Relaxed structures: Fe11Si5

In Fe11Si5, every Fe atom was replaced by Cr, Co, Ni or Ru. Each began in the structure of Fe11Si5, and the atoms and the lattice relaxed within its symmetry.

Fe11Si5 (Pm-3m), spin-polarized, relaxed in r2SCAN:
{"group": "Pm-3m", "cell": {"a": 5.535}, "sites": [["Fe", "3c", 0, 0.5, 0.5], ["Fe", "8g", 0.2471, 0.2471, 0.2471], ["Si", "1a", 0, 0, 0], ["Si", "1b", 0.5, 0.5, 0.5], ["Si", "3d", 0, 0, 0.5]]}

Fe11Si5 (Pm-3m), spin-polarized, relaxed in HSE06 (doubtful):
{"group": "Pm-3m", "cell": {"a": 5.756}, "sites": [["Fe", "3c", 0, 0.5, 0.5], ["Fe", "8g", 0.245, 0.245, 0.245], ["Si", "1a", 0, 0, 0], ["Si", "1b", 0.5, 0.5, 0.5], ["Si", "3d", 0, 0, 0.5]]}

Fe11Si5 (Pm-3m), spin-polarized, relaxed in HISS (doubtful):
{"group": "Pm-3m", "cell": {"a": 5.801}, "sites": [["Fe", "3c", 0, 0.5, 0.5], ["Fe", "8g", 0.2467, 0.2467, 0.2467], ["Si", "1a", 0, 0, 0], ["Si", "1b", 0.5, 0.5, 0.5], ["Si", "3d", 0, 0, 0.5]]}

Cr11Si5 (Pm-3m), spin-polarized, relaxed in PBEsol (doubtful):
{"group": "Pm-3m", "cell": {"a": 5.665}, "sites": [["Cr", "3c", 0, 0.5, 0.5], ["Cr", "8g", 0.2488, 0.2488, 0.2488], ["Si", "1a", 0, 0, 0], ["Si", "1b", 0.5, 0.5, 0.5], ["Si", "3d", 0, 0, 0.5]]}

Cr11Si5 (Pm-3m), spin-polarized, relaxed in r2SCAN+rVV10 (doubtful):
{"group": "Pm-3m", "cell": {"a": 5.741}, "sites": [["Cr", "3c", 0, 0.5, 0.5], ["Cr", "8g", 0.2484, 0.2484, 0.2484], ["Si", "1a", 0, 0, 0], ["Si", "1b", 0.5, 0.5, 0.5], ["Si", "3d", 0, 0, 0.5]]}

Co11Si5 (Pm-3m), spin-polarized, relaxed in r2SCAN+rVV10:
{"group": "Pm-3m", "cell": {"a": 5.516}, "sites": [["Co", "3c", 0, 0.5, 0.5], ["Co", "8g", 0.2469, 0.2469, 0.2469], ["Si", "1a", 0, 0, 0], ["Si", "1b", 0.5, 0.5, 0.5], ["Si", "3d", 0, 0, 0.5]]}

Co11Si5 (Pm-3m), spin-polarized, relaxed in HSE06:
{"group": "Pm-3m", "cell": {"a": 5.574}, "sites": [["Co", "3c", 0, 0.5, 0.5], ["Co", "8g", 0.2483, 0.2483, 0.2483], ["Si", "1a", 0, 0, 0], ["Si", "1b", 0.5, 0.5, 0.5], ["Si", "3d", 0, 0, 0.5]]}

Co11Si5 (Pm-3m), spin-polarized, relaxed in HISS:
{"group": "Pm-3m", "cell": {"a": 5.504}, "sites": [["Co", "3c", 0, 0.5, 0.5], ["Co", "8g", 0.2446, 0.2446, 0.2446], ["Si", "1a", 0, 0, 0], ["Si", "1b", 0.5, 0.5, 0.5], ["Si", "3d", 0, 0, 0.5]]}

Ni11Si5 (Pm-3m), unstable to distortion according to a learned potential, relaxed in PBEsol:
{"group": "Pm-3m", "cell": {"a": 5.526}, "sites": [["Ni", "3c", 0, 0.5, 0.5], ["Ni", "8g", 0.2419, 0.2419, 0.2419], ["Si", "1a", 0, 0, 0], ["Si", "1b", 0.5, 0.5, 0.5], ["Si", "3d", 0, 0, 0.5]]}

Ni11Si5 (Pm-3m), unstable to distortion according to a learned potential, relaxed in r2SCAN+rVV10:
{"group": "Pm-3m", "cell": {"a": 5.514}, "sites": [["Ni", "3c", 0, 0.5, 0.5], ["Ni", "8g", 0.2422, 0.2422, 0.2422], ["Si", "1a", 0, 0, 0], ["Si", "1b", 0.5, 0.5, 0.5], ["Si", "3d", 0, 0, 0.5]]}

Ni11Si5 (Pm-3m), unstable to distortion according to a learned potential, relaxed in HSE06:
{"group": "Pm-3m", "cell": {"a": 5.527}, "sites": [["Ni", "3c", 0, 0.5, 0.5], ["Ni", "8g", 0.2409, 0.2409, 0.2409], ["Si", "1a", 0, 0, 0], ["Si", "1b", 0.5, 0.5, 0.5], ["Si", "3d", 0, 0, 0.5]]}

Ni11Si5 (Pm-3m), unstable to distortion according to a learned potential, relaxed in HISS:
{"group": "Pm-3m", "cell": {"a": 5.496}, "sites": [["Ni", "3c", 0, 0.5, 0.5], ["Ni", "8g", 0.2406, 0.2406, 0.2406], ["Si", "1a", 0, 0, 0], ["Si", "1b", 0.5, 0.5, 0.5], ["Si", "3d", 0, 0, 0.5]]}

Ru11Si5 (Pm-3m), spin-polarized, unstable to distortion according to a learned potential, relaxed in PBEsol:
{"group": "Pm-3m", "cell": {"a": 5.919}, "sites": [["Ru", "3c", 0, 0.5, 0.5], ["Ru", "8g", 0.2387, 0.2387, 0.2387], ["Si", "1a", 0, 0, 0], ["Si", "1b", 0.5, 0.5, 0.5], ["Si", "3d", 0, 0, 0.5]]}

Ru11Si5 (Pm-3m), spin-polarized, unstable to distortion according to a learned potential, relaxed in r2SCAN+rVV10:
{"group": "Pm-3m", "cell": {"a": 5.927}, "sites": [["Ru", "3c", 0, 0.5, 0.5], ["Ru", "8g", 0.2384, 0.2384, 0.2384], ["Si", "1a", 0, 0, 0], ["Si", "1b", 0.5, 0.5, 0.5], ["Si", "3d", 0, 0, 0.5]]}

Ru11Si5 (Pm-3m), spin-polarized, unstable to distortion according to a learned potential, relaxed in HSE06:
{"group": "Pm-3m", "cell": {"a": 5.922}, "sites": [["Ru", "3c", 0, 0.5, 0.5], ["Ru", "8g", 0.2393, 0.2393, 0.2393], ["Si", "1a", 0, 0, 0], ["Si", "1b", 0.5, 0.5, 0.5], ["Si", "3d", 0, 0, 0.5]]}

Ru11Si5 (Pm-3m), held on the lattice of Fe11Si5, relaxed in r2SCAN:
{"group": "Pm-3m", "cell": {"a": 5.535}, "sites": [["Ru", "3c", 0, 0.5, 0.5], ["Ru", "8g", 0.2406, 0.2406, 0.2406], ["Si", "1a", 0, 0, 0], ["Si", "1b", 0.5, 0.5, 0.5], ["Si", "3d", 0, 0, 0.5]]}

Ru11Si5 (Pm-3m), held on the lattice of Fe11Si5, relaxed in PBEsol:
{"group": "Pm-3m", "cell": {"a": 5.502}, "sites": [["Ru", "3c", 0, 0.5, 0.5], ["Ru", "8g", 0.2405, 0.2405, 0.2405], ["Si", "1a", 0, 0, 0], ["Si", "1b", 0.5, 0.5, 0.5], ["Si", "3d", 0, 0, 0.5]]}

Ru11Si5 (Pm-3m), held on the lattice of Fe11Si5, relaxed in r2SCAN+rVV10:
{"group": "Pm-3m", "cell": {"a": 5.523}, "sites": [["Ru", "3c", 0, 0.5, 0.5], ["Ru", "8g", 0.2407, 0.2407, 0.2407], ["Si", "1a", 0, 0, 0], ["Si", "1b", 0.5, 0.5, 0.5], ["Si", "3d", 0, 0, 0.5]]}

Ru11Si5 (Pm-3m), held on the lattice of Fe11Si5, relaxed in HSE06:
{"group": "Pm-3m", "cell": {"a": 5.754}, "sites": [["Ru", "3c", 0, 0.5, 0.5], ["Ru", "8g", 0.243, 0.243, 0.243], ["Si", "1a", 0, 0, 0], ["Si", "1b", 0.5, 0.5, 0.5], ["Si", "3d", 0, 0, 0.5]]}

Ru11Si5 (Pm-3m), held on the lattice of Fe11Si5, relaxed in HISS:
{"group": "Pm-3m", "cell": {"a": 5.8}, "sites": [["Ru", "3c", 0, 0.5, 0.5], ["Ru", "8g", 0.2435, 0.2435, 0.2435], ["Si", "1a", 0, 0, 0], ["Si", "1b", 0.5, 0.5, 0.5], ["Si", "3d", 0, 0, 0.5]]}
